Relaxed structures: BiSe

One point defect at a time was put into BiSe: Bi vacancy (site 2 of 3); H interstitial. The perfect cell has 36 atoms. Its lattice was held, and the atoms relaxed.

A neutral Bi vacancy (site 2 of 3) in BiSe (P-3m1), 36-atom cell, relaxed in PBE+D3(BJ) (VASP):
{"group": "P31m", "cell": {"a": 7.31, "c": 22.633}, "sites": [["Bi", "1a", 0, 0, 0.4691], ["Bi", "2b", "1/3", "2/3", 0.4655], ["Bi", "2b", "1/3", "2/3", 0.7156], ["Bi", "3c", 0, 0.334, 0.1176], ["Bi", "3c", 0, 0.3358, 0.8747], ["Bi", "3c", 0, 0.6566, 0.5508], ["Bi", "3c", 0, 0.6668, 0.2855], ["Se", "1a", 0, 0, 0.2047], ["Se", "1a", 0, 0, 0.9433], ["Se", "2b", "1/3", "2/3", 0.2039], ["Se", "2b", "1/3", "2/3", 0.9438], ["Se", "3c", 0, 0.3294, 0.3558], ["Se", "3c", 0, 0.3548, 0.6423], ["Se", "3c", 0, 0.6657, 0.7935], ["Se", "3c", 0, 0.6666, 0.0502]]}

A neutral H interstitial in BiSe (P-3m1), 36-atom cell, relaxed in PBE+D3(BJ) (VASP):
37
Lattice="-6.3304 -3.6549 0 6.3304 -3.6549 0 0 0 22.6332" pbc="T T T"
H -4.179 -3.692 0.051
Se 0.048 -4.922 1.236
Se -2.076 -1.267 1.236
Se -4.179 -4.844 1.251
Bi 2.151 -3.842 2.813
Bi -2.011 -3.68 2.789
Bi -0.017 -0.025 2.789
Se -4.179 -2.463 4.622
Se 0.064 -2.459 4.64
Se 4.238 -2.459 4.64
Bi 0.029 -4.901 6.495
Bi -2.057 -1.246 6.495
Bi 2.151 -1.249 6.537
Se 2.151 -3.704 8.046
Se -2.066 -3.677 8.059
Se 0.038 -0.023 8.059
Bi -2.069 -6.08 10.413
Bi -4.179 -2.422 10.414
Bi 0.041 -2.425 10.413
Bi -4.179 -4.869 12.2
Bi 0.04 -4.867 12.203
Bi -2.069 -1.212 12.203
Se 0.041 -7.27 14.556
Se -2.069 -3.615 14.556
Se 2.151 -3.6 14.565
Bi -2.06 -6.049 16.116
Bi 2.151 -6.046 16.094
Bi 0.032 -2.394 16.116
Se -4.179 -4.84 17.987
Se 0.056 -4.832 17.967
Se 4.246 -4.832 17.967
Bi 0.005 -7.264 19.828
Bi -2.033 -3.609 19.828
Bi 2.151 -3.503 19.816
Se -2.075 -6.031 21.374
Se -4.179 -2.426 21.353
Se 0.047 -2.376 21.374
